Relaxed structures: KCuH2

In KCuH2, one Cu atom in 8 was replaced by Mg or Zn. All runs used one cell of 32 atoms, in which the atoms and the lattice relaxed.

KCuH2 (I-42d), relaxed in LDA (VASP):
{"group": "I-42d", "cell": {"a": 5.221, "c": 7.271}, "sites": [["Cu", "4b", 0, 0, 0.5], ["H", "8d", 0.0731, 0.75, 0.625], ["K", "4a", 0, 0, 0]]}

KCuH2 (I-42d), relaxed in MS1 (VASP):
{"group": "I-42d", "cell": {"a": 5.385, "c": 7.554}, "sites": [["Cu", "4b", 0, 0, 0.5], ["H", "8d", 0.0572, 0.75, 0.625], ["K", "4a", 0, 0, 0]]}

Mg substituting for Cu in KCuH2 (I-42d), 1 in 8, spin-polarized, relaxed in r2SCAN (VASP):
{"group": "I-4", "cell": {"a": 7.539, "c": 15.647}, "sites": [["Cu", "2b", 0, 0, 0.5], ["Cu", "2c", 0, 0.5, 0.25], ["Cu", "2d", 0, 0.5, 0.75], ["Cu", "8g", 0.2414, 0.7485, 0.1254], ["H", "8g", 0.0571, 0.8192, 0.0793], ["H", "8g", 0.0982, 0.337, 0.3049], ["H", "8g", 0.0995, 0.3532, 0.8167], ["H", "8g", 0.1244, 0.8602, 0.558], ["K", "4e", 0, 0, 0.234], ["K", "4f", 0, 0.5, 0.0017], ["K", "8g", 0.219, 0.2265, 0.6344], ["Mg", "2a", 0, 0, 0]]}

Mg substituting for Cu in KCuH2 (I-42d), 1 in 8, spin-polarized, relaxed in PBEsol (GPAW):
{"group": "I-4", "cell": {"a": 7.493, "c": 15.579}, "sites": [["Cu", "2b", 0, 0, 0.5], ["Cu", "2c", 0, 0.5, 0.25], ["Cu", "2d", 0, 0.5, 0.75], ["Cu", "8g", 0.241, 0.748, 0.1258], ["H", "8g", 0.0532, 0.8163, 0.081], ["H", "8g", 0.0954, 0.3323, 0.3039], ["H", "8g", 0.0955, 0.3509, 0.8174], ["H", "8g", 0.1238, 0.8565, 0.5568], ["K", "4e", 0, 0, 0.2334], ["K", "4f", 0, 0.5, 0.0016], ["K", "8g", 0.2185, 0.2266, 0.6341], ["Mg", "2a", 0, 0, 0]]}

Mg substituting for Cu in KCuH2 (I-42d), 1 in 8, spin-polarized, relaxed in LDA (VASP) (doubtful):
{"group": "I-4", "cell": {"a": 7.405, "c": 15.102}, "sites": [["Cu", "2b", 0, 0, 0.5], ["Cu", "2c", 0, 0.5, 0.25], ["Cu", "2d", 0, 0.5, 0.75], ["Cu", "8g", 0.2401, 0.749, 0.1259], ["H", "8g", 0.0531, 0.8143, 0.0805], ["H", "8g", 0.0899, 0.3474, 0.8186], ["H", "8g", 0.0961, 0.3309, 0.3029], ["H", "8g", 0.1223, 0.8548, 0.557], ["K", "4e", 0, 0, 0.2373], ["K", "4f", 0, 0.5, 0.5009], ["K", "8g", 0.2225, 0.2272, 0.6337], ["Mg", "2a", 0, 0, 0]]}

Mg substituting for Cu in KCuH2 (I-42d), 1 in 8, spin-polarized, relaxed in MS1 (VASP):
{"group": "I-4", "cell": {"a": 7.591, "c": 15.819}, "sites": [["Cu", "2b", 0, 0, 0.5], ["Cu", "2c", 0, 0.5, 0.25], ["Cu", "2d", 0, 0.5, 0.75], ["Cu", "8g", 0.242, 0.7494, 0.126], ["H", "8g", 0.0573, 0.8202, 0.0795], ["H", "8g", 0.0988, 0.3379, 0.3051], ["H", "8g", 0.0994, 0.3533, 0.8162], ["H", "8g", 0.1244, 0.8606, 0.5585], ["K", "4e", 0, 0, 0.2327], ["K", "4f", 0, 0.5, 0.0019], ["K", "8g", 0.2184, 0.2254, 0.6344], ["Mg", "2a", 0, 0, 0]]}

Zn substituting for Cu in KCuH2 (I-42d), 1 in 8, relaxed in r2SCAN (VASP):
{"group": "I-4", "cell": {"a": 7.627, "c": 15.136}, "sites": [["Cu", "2b", 0, 0, 0.5], ["Cu", "2c", 0, 0.5, 0.25], ["Cu", "2d", 0, 0.5, 0.75], ["Cu", "8g", 0.2436, 0.7551, 0.6273], ["H", "8g", 0.0953, 0.3486, 0.8141], ["H", "8g", 0.0984, 0.3481, 0.3117], ["H", "8g", 0.1001, 0.8453, 0.0653], ["H", "8g", 0.1028, 0.847, 0.5587], ["K", "4e", 0, 0, 0.242], ["K", "4f", 0, 0.5, 0.0011], ["K", "8g", 0.2391, 0.2402, 0.6275], ["Zn", "2a", 0, 0, 0]]}

Zn substituting for Cu in KCuH2 (I-42d), 1 in 8, relaxed in PBEsol (GPAW):
{"group": "I-4", "cell": {"a": 7.591, "c": 15.022}, "sites": [["Cu", "2b", 0, 0, 0.5], ["Cu", "2c", 0, 0.5, 0.25], ["Cu", "2d", 0, 0.5, 0.75], ["Cu", "8g", 0.2429, 0.7535, 0.6272], ["H", "8g", 0.0888, 0.3438, 0.8145], ["H", "8g", 0.0961, 0.3449, 0.3118], ["H", "8g", 0.0969, 0.8422, 0.0655], ["H", "8g", 0.0979, 0.8415, 0.5583], ["K", "4e", 0, 0, 0.2427], ["K", "4f", 0, 0.5, 0.0015], ["K", "8g", 0.2399, 0.2405, 0.6274], ["Zn", "2a", 0, 0, 0]]}

Zn substituting for Cu in KCuH2 (I-42d), 1 in 8, relaxed in LDA (VASP):
{"group": "I-4", "cell": {"a": 7.457, "c": 14.707}, "sites": [["Cu", "2b", 0, 0, 0.5], ["Cu", "2c", 0, 0.5, 0.25], ["Cu", "2d", 0, 0.5, 0.75], ["Cu", "8g", 0.2433, 0.7544, 0.6275], ["H", "8g", 0.0877, 0.342, 0.8143], ["H", "8g", 0.0907, 0.3406, 0.3117], ["H", "8g", 0.0936, 0.8388, 0.0663], ["H", "8g", 0.0964, 0.8386, 0.5576], ["K", "4e", 0, 0, 0.2435], ["K", "4f", 0, 0.5, 0.0018], ["K", "8g", 0.2403, 0.2421, 0.6271], ["Zn", "2a", 0, 0, 0]]}

Zn substituting for Cu in KCuH2 (I-42d), 1 in 8, relaxed in MS1 (VASP):
{"group": "I-4", "cell": {"a": 7.669, "c": 15.398}, "sites": [["Cu", "2b", 0, 0, 0.5], ["Cu", "2c", 0, 0.5, 0.25], ["Cu", "2d", 0, 0.5, 0.75], ["Cu", "8g", 0.2416, 0.2451, 0.3729], ["H", "8g", 0.0932, 0.3435, 0.3107], ["H", "8g", 0.0997, 0.8447, 0.0666], ["H", "8g", 0.1015, 0.3525, 0.814], ["H", "8g", 0.1048, 0.8481, 0.5579], ["K", "4e", 0, 0, 0.2403], ["K", "4f", 0, 0.5, 0.0003], ["K", "8g", 0.2377, 0.2398, 0.6277], ["Zn", "2a", 0, 0, 0]]}
